Relaxed structures: V3C2

Films of V3C2 with (010) faces were cut to different thicknesses. Each has the bulk's composition, and bare surfaces. The in-plane lattice was held at the bulk's, and all atoms relaxed.

The (010) surface of V3C2 (Cmcm), 4.6 Å film, relaxed in r2SCAN:
10
Lattice="7.0804 0 0 0 2.9204 0 0 0 17.4571" pbc="T T F"
C 5.31 0 6.886
V 0.227 0 7.384
V 3.314 0 7.384
V 5.31 1.46 8.118
C 0 1.46 8.729
C 3.54 1.46 8.729
V 1.77 1.46 9.339
V 3.767 0 10.074
V 6.854 0 10.074
C 1.77 0 10.571

The (010) surface of V3C2 (Cmcm), 4.6 Å film, relaxed in PBEsol:
10
Lattice="7.0548 0 0 0 2.9006 0 0 0 17.4571" pbc="T T F"
C 5.291 0 6.883
V 0.229 0 7.392
V 3.298 0 7.392
V 5.291 1.45 8.117
C 0 1.45 8.729
C 3.527 1.45 8.729
V 1.764 1.45 9.34
V 3.757 0 10.065
V 6.825 0 10.065
C 1.764 0 10.574

The (010) surface of V3C2 (Cmcm), 4.6 Å film, relaxed in r2SCAN+rVV10:
10
Lattice="7.0714 0 0 0 2.9152 0 0 0 17.4571" pbc="T T F"
C 5.304 0 6.884
V 0.231 0 7.383
V 3.305 0 7.383
V 5.304 1.458 8.118
C 0 1.458 8.729
C 3.536 1.458 8.729
V 1.768 1.458 9.339
V 3.767 0 10.074
V 6.841 0 10.074
C 1.768 0 10.573

The (010) surface of V3C2 (Cmcm), 9.3 Å film, relaxed in r2SCAN:
20
Lattice="7.0804 0 0 0 2.9204 0 0 0 22.1067" pbc="T T F"
C 5.31 0 6.886
V 0.273 0 7.362
V 3.267 0 7.362
V 5.31 1.46 8.128
C 0.078 1.46 8.659
C 3.463 1.46 8.659
V 1.77 1.46 9.576
V 3.982 0 10.052
V 6.639 0 10.052
C 1.77 0 10.993
C 5.31 1.46 11.113
V 0.442 1.46 12.055
V 3.098 1.46 12.055
V 5.31 0 12.531
C 3.618 0 13.448
C 7.003 0 13.448
V 1.77 0 13.978
V 3.814 1.46 14.745
V 6.807 1.46 14.745
C 1.77 1.46 15.221

The (010) surface of V3C2 (Cmcm), 9.3 Å film, relaxed in PBEsol:
20
Lattice="7.0548 0 0 0 2.9006 0 0 0 22.1067" pbc="T T F"
C 5.291 0 6.908
V 0.251 0 7.38
V 3.276 0 7.38
V 5.291 1.45 8.167
C 0.086 1.45 8.68
C 3.441 1.45 8.68
V 1.764 1.45 9.607
V 3.962 0 10.049
V 6.62 0 10.049
C 1.764 0 11.027
C 5.291 1.45 11.08
V 0.435 1.45 12.057
V 3.093 1.45 12.057
V 5.291 0 12.5
C 3.613 0 13.427
C 6.969 0 13.427
V 1.764 0 13.94
V 3.779 1.45 14.727
V 6.803 1.45 14.727
C 1.764 1.45 15.199

The (010) surface of V3C2 (Cmcm), 9.3 Å film, relaxed in r2SCAN+rVV10:
20
Lattice="7.0714 0 0 0 2.9152 0 0 0 22.1067" pbc="T T F"
C 5.304 0 6.893
V 0.276 0 7.365
V 3.259 0 7.365
V 5.304 1.458 8.14
C 0.08 1.458 8.662
C 3.456 1.458 8.662
V 1.768 1.458 9.581
V 3.975 0 10.054
V 6.633 0 10.054
C 1.768 0 11
C 5.304 1.458 11.107
V 0.439 1.458 12.053
V 3.097 1.458 12.053
V 5.304 0 12.526
C 3.615 0 13.445
C 6.992 0 13.445
V 1.768 0 13.967
V 3.812 1.458 14.742
V 6.795 1.458 14.742
C 1.768 1.458 15.214

The (010) surface of V3C2 (Cmcm), 13.9 Å film, relaxed in r2SCAN:
30
Lattice="7.0804 0 0 0 2.9204 0 0 0 26.7563" pbc="T T F"
C 5.31 0 6.877
V 0.264 0 7.349
V 3.276 0 7.349
V 5.31 1.46 8.123
C 0.071 1.46 8.646
C 3.469 1.46 8.646
V 1.77 1.46 9.535
V 3.976 0 10.045
V 6.644 0 10.045
C 1.77 0 10.913
C 5.31 1.46 11.094
V 0.519 1.46 12.078
V 3.022 1.46 12.078
V 5.31 0 12.523
C 0 0 13.378
C 3.54 0 13.378
V 1.77 0 14.234
V 4.059 1.46 14.678
V 6.562 1.46 14.678
C 1.77 1.46 15.662
C 5.31 0 15.844
V 0.436 0 16.711
V 3.104 0 16.711
V 5.31 1.46 17.221
C 3.612 1.46 18.11
C 7.009 1.46 18.11
V 1.77 1.46 18.633
V 3.804 0 19.408
V 6.816 0 19.408
C 1.77 0 19.88

The (010) surface of V3C2 (Cmcm), 13.9 Å film, relaxed in PBEsol:
30
Lattice="7.0548 0 0 0 2.9006 0 0 0 26.7563" pbc="T T F"
C 5.291 0 6.914
V 0.249 0 7.386
V 3.278 0 7.386
V 5.291 1.45 8.173
C 0.076 1.45 8.685
C 3.451 1.45 8.685
V 1.764 1.45 9.577
V 3.956 0 10.064
V 6.626 0 10.064
C 1.764 0 10.958
C 5.291 1.45 11.085
V 0.51 1.45 12.091
V 3.018 1.45 12.091
V 5.291 0 12.522
C 0 0 13.378
C 3.527 0 13.378
V 1.764 0 14.234
V 4.037 1.45 14.665
V 6.545 1.45 14.665
C 1.764 1.45 15.672
C 5.291 0 15.799
V 0.429 0 16.693
V 3.099 0 16.693
V 5.291 1.45 17.179
C 3.603 1.45 18.071
C 6.979 1.45 18.071
V 1.764 1.45 18.584
V 3.777 0 19.371
V 6.805 0 19.371
C 1.764 0 19.842

The (010) surface of V3C2 (Cmcm), 13.9 Å film, relaxed in r2SCAN+rVV10:
30
Lattice="7.0714 0 0 0 2.9152 0 0 0 26.7563" pbc="T T F"
C 5.304 0 6.887
V 0.267 0 7.356
V 3.269 0 7.356
V 5.304 1.458 8.137
C 0.073 1.458 8.654
C 3.463 1.458 8.654
V 1.768 1.458 9.543
V 3.97 0 10.052
V 6.637 0 10.052
C 1.768 0 10.921
C 5.304 1.458 11.096
V 0.517 1.458 12.08
V 3.019 1.458 12.08
V 5.304 0 12.526
C 0 0 13.378
C 3.536 0 13.378
V 1.768 0 14.23
V 4.052 1.458 14.677
V 6.555 1.458 14.677
C 1.768 1.458 15.66
C 5.304 0 15.835
V 0.435 0 16.704
V 3.101 0 16.704
V 5.304 1.458 17.213
C 3.608 1.458 18.102
C 6.999 1.458 18.102
V 1.768 1.458 18.619
V 3.803 0 19.4
V 6.804 0 19.4
C 1.768 0 19.87

The (010) surface of V3C2 (Cmcm), 18.6 Å film, relaxed in r2SCAN:
40
Lattice="7.0804 0 0 0 2.9204 0 0 0 31.4059" pbc="T T F"
C 5.31 0 6.853
V 0.265 0 7.326
V 3.276 0 7.326
V 5.31 1.46 8.099
C 0.073 1.46 8.623
C 3.467 1.46 8.623
V 1.77 1.46 9.518
V 3.975 0 10.022
V 6.646 0 10.022
C 1.77 0 10.896
C 5.31 1.46 11.068
V 0.513 1.46 12.058
V 3.028 1.46 12.058
V 5.31 0 12.494
C 3.551 0 13.363
C 7.07 0 13.363
V 1.77 0 14.189
V 4.059 1.46 14.668
V 6.562 1.46 14.668
C 1.77 1.46 15.577
C 5.31 0 15.829
V 0.518 0 16.738
V 3.022 0 16.738
V 5.31 1.46 17.217
C 0.01 1.46 18.043
C 3.53 1.46 18.043
V 1.77 1.46 18.912
V 4.053 0 19.348
V 6.568 0 19.348
C 1.77 0 20.338
C 5.31 1.46 20.51
V 0.435 1.46 21.384
V 3.105 1.46 21.384
V 5.31 0 21.888
C 3.613 0 22.783
C 7.007 0 22.783
V 1.77 0 23.307
V 3.805 1.46 24.08
V 6.816 1.46 24.08
C 1.77 1.46 24.552

The (010) surface of V3C2 (Cmcm), 18.6 Å film, relaxed in PBEsol:
40
Lattice="7.0548 0 0 0 2.9006 0 0 0 31.4059" pbc="T T F"
C 5.291 0 6.917
V 0.248 0 7.386
V 3.279 0 7.386
V 5.291 1.45 8.175
C 0.078 1.45 8.686
C 3.449 1.45 8.686
V 1.764 1.45 9.582
V 3.955 0 10.064
V 6.627 0 10.064
C 1.764 0 10.963
C 5.291 1.45 11.081
V 0.502 1.45 12.092
V 3.025 1.45 12.092
V 5.291 0 12.517
C 3.539 0 13.384
C 7.043 0 13.384
V 1.764 0 14.203
V 4.032 1.45 14.678
V 6.55 1.45 14.678
C 1.764 1.45 15.6
C 5.291 0 15.806
V 0.505 0 16.728
V 3.023 0 16.728
V 5.291 1.45 17.203
C 0.012 1.45 18.022
C 3.516 1.45 18.022
V 1.764 1.45 18.888
V 4.03 0 19.314
V 6.552 0 19.314
C 1.764 0 20.325
C 5.291 1.45 20.443
V 0.427 1.45 21.342
V 3.1 1.45 21.342
V 5.291 0 21.824
C 3.605 0 22.72
C 6.977 0 22.72
V 1.764 0 23.231
V 3.775 1.45 24.02
V 6.807 1.45 24.02
C 1.764 1.45 24.489

The (010) surface of V3C2 (Cmcm), 18.6 Å film, relaxed in r2SCAN+rVV10:
40
Lattice="7.0714 0 0 0 2.9152 0 0 0 31.4059" pbc="T T F"
C 5.304 0 6.871
V 0.268 0 7.339
V 3.268 0 7.339
V 5.304 1.458 8.121
C 0.074 1.458 8.638
C 3.461 1.458 8.638
V 1.768 1.458 9.531
V 3.968 0 10.036
V 6.639 0 10.036
C 1.768 0 10.91
C 5.304 1.458 11.075
V 0.51 1.458 12.065
V 3.025 1.458 12.065
V 5.304 0 12.503
C 3.547 0 13.369
C 7.06 0 13.369
V 1.768 0 14.189
V 4.053 1.458 14.673
V 6.555 1.458 14.673
C 1.768 1.458 15.578
C 5.304 0 15.828
V 0.517 0 16.733
V 3.019 0 16.733
V 5.304 1.458 17.217
C 0.011 1.458 18.037
C 3.525 1.458 18.037
V 1.768 1.458 18.903
V 4.046 0 19.341
V 6.561 0 19.341
C 1.768 0 20.331
C 5.304 1.458 20.496
V 0.433 1.458 21.37
V 3.103 1.458 21.37
V 5.304 0 21.875
C 3.61 0 22.768
C 6.997 0 22.768
V 1.768 0 23.285
V 3.803 1.458 24.066
V 6.804 1.458 24.066
C 1.768 1.458 24.535
